Relaxed structures: Hf2CoSn

In Hf2CoSn, a fraction x of the Sn atoms was replaced by Sb. Every composition used one cell of 16 atoms with 4 of these sites, and the atoms and the lattice relaxed.

Hf2CoSn (P21/m), relaxed in PBEsol:
{"group": "P2_1/m", "cell": {"a": 5.688, "b": 3.624, "c": 7.705, "beta": 107.09}, "sites": [["Co", "2e", 0.1185, 0.75, 0.7969], ["Hf", "2e", 0.151, 0.75, 0.3913], ["Hf", "2e", 0.2375, 0.25, 0.0473], ["Sn", "2e", 0.3912, 0.25, 0.704]]}

Hf2CoSn (P21/m), relaxed in r2SCAN+rVV10:
{"group": "P2_1/m", "cell": {"a": 5.685, "b": 3.655, "c": 7.73, "beta": 107.03}, "sites": [["Co", "2e", 0.1132, 0.75, 0.7937], ["Hf", "2e", 0.1543, 0.75, 0.3942], ["Hf", "2e", 0.2358, 0.25, 0.0478], ["Sn", "2e", 0.3896, 0.25, 0.7071]]}

Hf8Co4Sn3Sb (Cm), relaxed in PBEsol:
{"group": "Cm", "cell": {"a": 11.316, "b": 7.325, "c": 8.046, "beta": 114.73}, "sites": [["Co", "2a", 0.285, 0, 0.2044], ["Co", "2a", 0.286, 0.5, 0.2028], ["Co", "4b", 0.463, 0.2509, 0.7955], ["Hf", "2a", 0.0061, 0.5, 0.6082], ["Hf", "2a", 0.0062, 0, 0.606], ["Hf", "2a", 0.0305, 0.5, 0.0467], ["Hf", "2a", 0.0308, 0, 0.0508], ["Hf", "4b", 0.2194, 0.2484, 0.9512], ["Hf", "4b", 0.2446, 0.2514, 0.3936], ["Sb", "2a", 0.2844, 0.5, 0.7076], ["Sn", "2a", 0.2828, 0, 0.7043], ["Sn", "4b", 0.467, 0.2489, 0.2943]]}

Hf8Co4Sn3Sb (Cm), relaxed in r2SCAN+rVV10:
{"group": "Cm", "cell": {"a": 11.316, "b": 7.37, "c": 8.098, "beta": 114.77}, "sites": [["Co", "2a", 0.2843, 0, 0.2077], ["Co", "2a", 0.2851, 0.5, 0.2066], ["Co", "4b", 0.4641, 0.2508, 0.7918], ["Hf", "2a", 0.0055, 0.5, 0.605], ["Hf", "2a", 0.006, 0, 0.6029], ["Hf", "2a", 0.0314, 0.5, 0.0474], ["Hf", "2a", 0.0319, 0, 0.0508], ["Hf", "4b", 0.2183, 0.2487, 0.9512], ["Hf", "4b", 0.2449, 0.2507, 0.3964], ["Sb", "2a", 0.286, 0.5, 0.71], ["Sn", "2a", 0.2846, 0, 0.7075], ["Sn", "4b", 0.4654, 0.249, 0.2916]]}

Hf4Co2SnSb (P-1), relaxed in PBEsol:
{"group": "P-1", "cell": {"a": 6.726, "b": 6.728, "c": 8.008, "alpha": 69.66, "beta": 69.66, "gamma": 66.37}, "sites": [["Co", "2i", 0.0361, 0.7873, 0.7955], ["Co", "2i", 0.4633, 0.7148, 0.205], ["Hf", "2i", 0.2203, 0.468, 0.0485], ["Hf", "2i", 0.2427, 0.4941, 0.6055], ["Hf", "2i", 0.2558, 0.0074, 0.3966], ["Hf", "2i", 0.2822, 0.03, 0.9483], ["Sb", "2i", 0.0365, 0.7847, 0.2916], ["Sn", "2i", 0.4667, 0.715, 0.706]]}

Hf4Co2SnSb (P-1), relaxed in r2SCAN+rVV10:
{"group": "P-1", "cell": {"a": 6.74, "b": 6.741, "c": 8.066, "alpha": 69.6, "beta": 69.6, "gamma": 66.71}, "sites": [["Co", "2i", 0.0354, 0.7865, 0.7918], ["Co", "2i", 0.464, 0.7154, 0.2085], ["Hf", "2i", 0.2191, 0.4674, 0.0487], ["Hf", "2i", 0.2442, 0.4946, 0.603], ["Hf", "2i", 0.2555, 0.0064, 0.3992], ["Hf", "2i", 0.2832, 0.0313, 0.9485], ["Sb", "2i", 0.0374, 0.7857, 0.2895], ["Sn", "2i", 0.4656, 0.714, 0.7085]]}

Hf8Co4SnSb3 (Cm), relaxed in r2SCAN+rVV10:
{"group": "Cm", "cell": {"a": 11.219, "b": 7.428, "c": 8.051, "beta": 114.57}, "sites": [["Co", "2a", 0.2136, 0, 0.7917], ["Co", "2a", 0.2142, 0.5, 0.7924], ["Co", "4b", 0.0352, 0.2495, 0.2071], ["Hf", "2a", 0.4678, 0.5, 0.9487], ["Hf", "2a", 0.4683, 0, 0.9511], ["Hf", "2a", 0.4938, 0.5, 0.3999], ["Hf", "2a", 0.4941, 0, 0.3978], ["Hf", "4b", 0.2564, 0.2501, 0.6003], ["Hf", "4b", 0.282, 0.2505, 0.0516], ["Sb", "2a", 0.2131, 0, 0.2898], ["Sb", "4b", 0.0368, 0.2507, 0.7097], ["Sn", "2a", 0.2144, 0.5, 0.2913]]}

Hf2CoSb (P21/m), relaxed in PBEsol:
{"group": "P2_1/m", "cell": {"a": 5.587, "b": 3.696, "c": 7.63, "beta": 107.6}, "sites": [["Co", "2e", 0.1189, 0.75, 0.7958], ["Hf", "2e", 0.1643, 0.75, 0.3986], ["Hf", "2e", 0.2394, 0.25, 0.0515], ["Sb", "2e", 0.3848, 0.25, 0.7084]]}

Hf2CoSb (P21/m), relaxed in r2SCAN+rVV10:
{"group": "P2_1/m", "cell": {"a": 5.588, "b": 3.718, "c": 7.665, "beta": 107.16}, "sites": [["Co", "2e", 0.115, 0.75, 0.7932], ["Hf", "2e", 0.1636, 0.75, 0.4001], ["Hf", "2e", 0.2378, 0.25, 0.0511], ["Sb", "2e", 0.3857, 0.25, 0.7095]]}
